Relaxed structures: Ga4AlSb5

In Ga4AlSb5, every Al atom was replaced by B or In. Each began in the structure of Ga4AlSb5, and the atoms and the lattice relaxed within its symmetry.

Ga4AlSb5 (Imm2), relaxed in LDA (VASP):
{"group": "Imm2", "cell": {"a": 4.31, "b": 21.469, "c": 6.052}, "sites": [["Al", "2a", 0, 0, 0.001], ["Ga", "4d", 0, 0.2006, 0.9999], ["Ga", "4d", 0, 0.3993, 0.0005], ["Sb", "2b", 0, 0.5, 0.754], ["Sb", "4d", 0, 0.101, 0.7488], ["Sb", "4d", 0, 0.3, 0.7483]]}

Ga4AlSb5 (Imm2), relaxed in r2SCAN-L (VASP):
{"group": "Imm2", "cell": {"a": 4.364, "b": 21.77, "c": 6.133}, "sites": [["Al", "2a", 0, 0, 0.0021], ["Ga", "4d", 0, 0.1994, 0.9995], ["Ga", "4d", 0, 0.3992, 0], ["Sb", "2b", 0, 0.5, 0.752], ["Sb", "4d", 0, 0.0999, 0.7494], ["Sb", "4d", 0, 0.2996, 0.7491]]}

Ga4AlSb5 (Imm2), relaxed in r2SCAN0 (our DFT code):
{"group": "Imm2", "cell": {"a": 4.315, "b": 21.587, "c": 6.106}, "sites": [["Al", "2a", 0, 0, 0.9993], ["Ga", "4d", 0, 0.2004, 0.0005], ["Ga", "4d", 0, 0.3995, 0.9999], ["Sb", "2b", 0, 0.5, 0.2471], ["Sb", "4d", 0, 0.1006, 0.2504], ["Sb", "4d", 0, 0.3, 0.251]]}

Ga4BSb5 (Imm2), relaxed in HSE06 (our DFT code):
{"group": "Imm2", "cell": {"a": 4.191, "b": 21.084, "c": 5.974}, "sites": [["B", "2a", 0, 0, 0.0111], ["Ga", "4d", 0, 0.1942, 0.9954], ["Ga", "4d", 0, 0.4067, 0.003], ["Sb", "2b", 0, 0.5, 0.3027], ["Sb", "4d", 0, 0.088, 0.2359], ["Sb", "4d", 0, 0.2999, 0.2338]]}

Ga4InSb5 (Imm2), relaxed in r2SCAN-L (VASP):
{"group": "Imm2", "cell": {"a": 4.415, "b": 22.021, "c": 6.222}, "sites": [["Ga", "4d", 0, 0.2025, 0.0011], ["Ga", "4d", 0, 0.3969, 0.9993], ["In", "2a", 0, 0, 0.9994], ["Sb", "2b", 0, 0.5, 0.2224], ["Sb", "4d", 0, 0.1059, 0.2572], ["Sb", "4d", 0, 0.3, 0.2565]]}

Ga4InSb5 (Imm2), relaxed in r2SCAN0 (our DFT code):
{"group": "Imm2", "cell": {"a": 4.359, "b": 21.844, "c": 6.182}, "sites": [["Ga", "4d", 0, 0.2025, 0.0015], ["Ga", "4d", 0, 0.3971, 0.9995], ["In", "2a", 0, 0, 0.0001], ["Sb", "2b", 0, 0.5, 0.2233], ["Sb", "4d", 0, 0.1056, 0.2565], ["Sb", "4d", 0, 0.3, 0.2558]]}
